Relaxed structures: TiGeO4

Films of TiGeO4 with (100) faces were cut to different thicknesses. Each has the bulk's composition, and bare surfaces. Indices refer to the conventional cell of the ordered crystal (C2/m). The in-plane lattice was held at the bulk's, and all atoms relaxed.

The (100) surface of TiGeO4 (C2/m), 4.7 Å film, relaxed in HSE06:
12
Lattice="7.4352 0 0 0 3.752 0 0 0 16.1851" pbc="T T F"
O 2.861 0 6.447
O 6.484 0 6.52
Ti 0.852 0 6.961
Ge 4.575 0 7
O 0.987 1.876 7.342
O 4.699 1.876 7.332
O 0.902 0 8.843
O 4.625 0 8.854
Ti 1.037 1.876 9.224
Ge 4.75 1.876 9.185
O 2.841 1.876 9.665
O 6.463 1.876 9.738

The (100) surface of TiGeO4 (C2/m), 4.7 Å film, relaxed in PBEsol:
12
Lattice="7.4694 0 0 0 3.7726 0 0 0 16.1851" pbc="T T F"
O 2.856 0 6.497
O 6.512 0 6.506
Ti 0.936 0 6.963
Ge 4.671 0 6.991
O 0.955 1.886 7.338
O 4.689 1.886 7.325
O 0.943 0 8.848
O 4.678 0 8.86
Ti 0.961 1.886 9.222
Ge 4.696 1.886 9.194
O 2.855 1.886 9.679
O 6.511 1.886 9.688

The (100) surface of TiGeO4 (C2/m), 4.7 Å film, relaxed in r2SCAN:
12
Lattice="7.4606 0 0 0 3.7671 0 0 0 16.1851" pbc="T T F"
O 2.866 0 6.494
O 6.492 0 6.504
Ti 0.932 0 6.954
Ge 4.664 0 6.998
O 0.954 1.884 7.339
O 4.683 1.884 7.328
O 0.942 0 8.846
O 4.673 0 8.857
Ti 0.963 1.884 9.231
Ge 4.692 1.884 9.187
O 2.864 1.884 9.681
O 6.491 1.884 9.691

The (100) surface of TiGeO4 (C2/m), 4.7 Å film, relaxed in r2SCAN+D3(BJ):
12
Lattice="7.4487 0 0 0 3.7602 0 0 0 16.1851" pbc="T T F"
O 2.862 0 6.488
O 6.482 0 6.503
Ti 0.926 0 6.952
Ge 4.652 0 6.997
O 0.955 1.88 7.34
O 4.678 1.88 7.329
O 0.938 0 8.845
O 4.663 0 8.856
Ti 0.966 1.88 9.234
Ge 4.689 1.88 9.189
O 2.859 1.88 9.682
O 6.479 1.88 9.697

The (100) surface of TiGeO4 (C2/m), 9.3 Å film, relaxed in HSE06:
24
Lattice="7.4352 0 0 0 3.752 0 0 0 20.842" pbc="T T F"
O 2.897 0 6.502
O 6.458 0 6.517
Ti 0.927 0 6.894
Ge 4.653 0 7.055
O 0.955 1.876 7.234
O 4.69 1.876 7.435
O 0.958 0 8.768
O 4.667 0 8.921
Ti 0.998 1.876 9.189
Ge 4.689 1.876 9.292
O 2.821 1.876 9.66
O 6.539 1.876 9.681
O 0.957 1.876 11.182
O 4.674 1.876 11.161
Ge 6.525 1.876 11.55
Ti 2.78 1.876 11.653
O 6.547 0 11.921
O 2.821 0 12.074
O 6.523 1.876 13.407
O 2.824 1.876 13.608
Ge 6.56 0 13.787
Ti 2.852 0 13.948
O 0.881 0 14.34
O 4.756 0 14.325

The (100) surface of TiGeO4 (C2/m), 9.3 Å film, relaxed in PBEsol:
24
Lattice="7.4694 0 0 0 3.7726 0 0 0 20.842" pbc="T T F"
O 2.895 0 6.511
O 6.496 0 6.522
Ti 0.951 0 6.9
Ge 4.687 0 7.049
O 0.958 1.886 7.23
O 4.703 1.886 7.421
O 0.976 0 8.781
O 4.686 0 8.921
Ti 1.008 1.886 9.18
Ge 4.706 1.886 9.296
O 2.835 1.886 9.66
O 6.572 1.886 9.668
O 0.961 1.886 11.182
O 4.693 1.886 11.174
Ge 6.559 1.886 11.546
Ti 2.788 1.886 11.662
O 6.579 0 11.921
O 2.82 0 12.061
O 6.562 1.886 13.421
O 2.838 1.886 13.612
Ge 6.578 0 13.793
Ti 2.845 0 13.942
O 0.901 0 14.331
O 4.769 0 14.32

The (100) surface of TiGeO4 (C2/m), 9.3 Å film, relaxed in r2SCAN:
24
Lattice="7.4606 0 0 0 3.7671 0 0 0 20.842" pbc="T T F"
O 2.909 0 6.515
O 6.471 0 6.524
Ti 0.944 0 6.891
Ge 4.679 0 7.063
O 0.955 1.884 7.224
O 4.7 1.884 7.436
O 0.969 0 8.777
O 4.683 0 8.932
Ti 1.001 1.884 9.187
Ge 4.702 1.884 9.297
O 2.836 1.884 9.655
O 6.557 1.884 9.671
O 0.955 1.884 11.187
O 4.694 1.884 11.171
Ge 6.55 1.884 11.545
Ti 2.791 1.884 11.655
O 6.569 0 11.91
O 2.822 0 12.065
O 6.552 1.884 13.406
O 2.836 1.884 13.618
Ge 6.573 0 13.779
Ti 2.847 0 13.951
O 0.882 0 14.327
O 4.78 0 14.318

The (100) surface of TiGeO4 (C2/m), 9.3 Å film, relaxed in r2SCAN+D3(BJ):
24
Lattice="7.4487 0 0 0 3.7602 0 0 0 20.842" pbc="T T F"
O 2.904 0 6.52
O 6.461 0 6.528
Ti 0.944 0 6.895
Ge 4.672 0 7.068
O 0.954 1.88 7.228
O 4.691 1.88 7.44
O 0.968 0 8.782
O 4.675 0 8.936
Ti 0.998 1.88 9.19
Ge 4.694 1.88 9.3
O 2.832 1.88 9.655
O 6.546 1.88 9.67
O 0.953 1.88 11.187
O 4.688 1.88 11.172
Ge 6.54 1.88 11.542
Ti 2.787 1.88 11.652
O 6.559 0 11.906
O 2.817 0 12.06
O 6.542 1.88 13.402
O 2.831 1.88 13.614
Ge 6.562 0 13.774
Ti 2.841 0 13.947
O 0.882 0 14.322
O 4.773 0 14.314

The (100) surface of TiGeO4 (C2/m), 14.0 Å film, relaxed in HSE06:
36
Lattice="7.4352 0 0 0 3.752 0 0 0 25.4988" pbc="T T F"
O 2.906 0 6.5
O 6.464 0 6.516
Ti 0.9 0 6.893
Ge 4.639 0 7.06
O 0.953 1.876 7.233
O 4.715 1.876 7.439
O 0.932 0 8.766
O 4.678 0 8.926
Ti 0.989 1.876 9.186
Ge 4.709 1.876 9.296
O 2.824 1.876 9.628
O 6.544 1.876 9.705
O 0.939 1.876 11.184
O 4.693 1.876 11.17
Ti 2.775 1.876 11.599
Ge 6.529 1.876 11.595
O 2.788 0 11.973
O 6.554 0 12.019
O 2.879 1.876 13.526
O 6.549 1.876 13.48
Ti 2.892 0 13.9
Ge 6.574 0 13.904
O 0.975 0 14.328
O 4.728 0 14.314
O 6.559 0 15.793
O 2.843 0 15.871
Ge 0.958 0 16.202
Ti 4.679 0 16.313
O 0.989 1.876 16.573
O 4.735 1.876 16.732
O 0.952 0 18.06
O 4.715 0 18.266
Ge 1.028 1.876 18.439
Ti 4.767 1.876 18.606
O 2.761 1.876 18.998
O 6.639 1.876 18.982

The (100) surface of TiGeO4 (C2/m), 14.0 Å film, relaxed in PBEsol:
36
Lattice="7.4694 0 0 0 3.7726 0 0 0 25.4988" pbc="T T F"
O 2.894 0 6.515
O 6.495 0 6.519
Ti 0.932 0 6.899
Ge 4.675 0 7.052
O 0.949 1.886 7.229
O 4.718 1.886 7.424
O 0.951 0 8.779
O 4.693 0 8.924
Ti 0.993 1.886 9.177
Ge 4.719 1.886 9.299
O 2.832 1.886 9.626
O 6.57 1.886 9.694
O 0.939 1.886 11.186
O 4.701 1.886 11.18
Ti 2.772 1.886 11.607
Ge 6.552 1.886 11.591
O 2.78 0 11.965
O 6.584 0 12.013
O 2.914 1.886 13.534
O 6.579 1.886 13.485
Ti 2.922 0 13.892
Ge 6.61 0 13.908
O 0.992 0 14.319
O 4.755 0 14.313
O 6.593 0 15.805
O 2.862 0 15.873
Ge 0.974 0 16.2
Ti 4.701 0 16.322
O 1.001 1.886 16.575
O 4.743 1.886 16.72
O 0.975 0 18.075
O 4.745 0 18.27
Ge 1.018 1.886 18.447
Ti 4.762 1.886 18.6
O 2.799 1.886 18.984
O 6.668 1.886 18.98

The (100) surface of TiGeO4 (C2/m), 14.0 Å film, relaxed in r2SCAN:
36
Lattice="7.4606 0 0 0 3.7671 0 0 0 25.4988" pbc="T T F"
O 2.912 0 6.524
O 6.473 0 6.525
Ti 0.927 0 6.894
Ge 4.671 0 7.071
O 0.949 1.884 7.227
O 4.718 1.884 7.444
O 0.946 0 8.78
O 4.694 0 8.94
Ti 0.987 1.884 9.188
Ge 4.718 1.884 9.305
O 2.836 1.884 9.624
O 6.559 1.884 9.701
O 0.934 1.884 11.196
O 4.708 1.884 11.184
Ti 2.779 1.884 11.602
Ge 6.548 1.884 11.597
O 2.789 0 11.962
O 6.576 0 12.013
O 2.898 1.884 13.537
O 6.571 1.884 13.486
Ti 2.908 0 13.897
Ge 6.599 0 13.902
O 0.978 0 14.315
O 4.753 0 14.303
O 6.588 0 15.798
O 2.85 0 15.875
Ge 0.968 0 16.193
Ti 4.7 0 16.311
O 0.993 1.884 16.559
O 4.741 1.884 16.719
O 0.968 0 18.055
O 4.738 0 18.271
Ge 1.015 1.884 18.428
Ti 4.759 1.884 18.604
O 2.775 1.884 18.975
O 6.674 1.884 18.973

The (100) surface of TiGeO4 (C2/m), 14.0 Å film, relaxed in r2SCAN+D3(BJ):
36
Lattice="7.4487 0 0 0 3.7602 0 0 0 25.4988" pbc="T T F"
O 2.904 0 6.538
O 6.461 0 6.538
Ti 0.929 0 6.908
Ge 4.664 0 7.085
O 0.946 1.88 7.241
O 4.708 1.88 7.456
O 0.944 0 8.794
O 4.684 0 8.954
Ti 0.982 1.88 9.2
Ge 4.708 1.88 9.317
O 2.831 1.88 9.632
O 6.546 1.88 9.707
O 0.93 1.88 11.205
O 4.699 1.88 11.194
Ti 2.773 1.88 11.606
Ge 6.535 1.88 11.601
O 2.782 0 11.961
O 6.565 0 12.012
O 2.896 1.88 13.538
O 6.562 1.88 13.487
Ti 2.905 0 13.893
Ge 6.591 0 13.898
O 0.978 0 14.305
O 4.748 0 14.294
O 6.581 0 15.792
O 2.847 0 15.867
Ge 0.97 0 16.182
Ti 4.695 0 16.299
O 0.994 1.88 16.545
O 4.734 1.88 16.705
O 0.97 0 18.043
O 4.731 0 18.258
Ge 1.014 1.88 18.414
Ti 4.749 1.88 18.591
O 2.773 1.88 18.961
O 6.665 1.88 18.96
